Tetragonal CrCoGa from first principles

This crystal was built from CrMnAl (I4mm) by replacing Mn by Co, then replacing Al by Ga.

The geometry is from PBEsol (VASP, 500 eV cutoff) under symmetry constraints. Values from the machine-learned potential MACE-MPA-0 follow a separate relaxation.

Computing times, on virtual CPUs of a shared AMD EPYC server
Method | k-points | One run
PBEsol (VASP) | 15×15×15 | 1.7 min on 4 CPUs
RPA@r2SCAN (VASP) | n/a | 56 min on 16 CPUs
MACE-MPA-0 | n/a | under 1 s on 1 CPU
One run is the wall time to compute the 3-atom cell from scratch, at fixed geometry with those k-points, plus any analysis of its bands, orbitals and charges, which differs between methods. The RPA's time for a cell covers about twenty starts of its program, on the primitive cell and several k-meshes, which count as one run.

The density of states is a broadened average over interpolated bands, and can be 20% or more from the value at the Fermi level itself. The spins were started parallel, and another order may lie lower.

{"space_group": "I4mm (No. 107)", "abc_angstrom": [2.611, 2.611, 10.131], "angles": [90, 90, 90], "sites": [["Ga", "2a", 0, 0, 0.3135], ["Cr", "2a", 0, 0, 0.9962], ["Co", "2a", 0, 0, 0.6457]]}

Formation energy (eV/atom): PBEsol gives −0.100, MACE-MPA-0 gives −0.037
Spin moment per atom (μB): PBEsol gives 0.05
Volume per atom (Å³): PBEsol gives 11.51, MACE-MPA-0 gives 11.89
Bulk modulus (GPa): MACE-MPA-0 gives 126
Density of states within 0.4 eV of E_F (states/eV per atom): PBEsol gives 0.92

It has no band gap in PBEsol, and the states at the Fermi level are mainly Cr d and Co d.

At 0 K, MACE-MPA-0 finds no imaginary vibration in a supercell of 48 atoms. The RPA's numerical error is about 5 meV per atom in a crystal with a clear gap and 15 in one without, or at times three times that, so it doesn't resolve smaller differences. Its formation energies count from magnetic elements whose own energies can be 0.1 to 0.2 eV per atom off. In RPA@r2SCAN (VASP), at the PBEsol geometry and so with some strain energy, this crystal's formation energy from the elements is −0.049 eV/atom.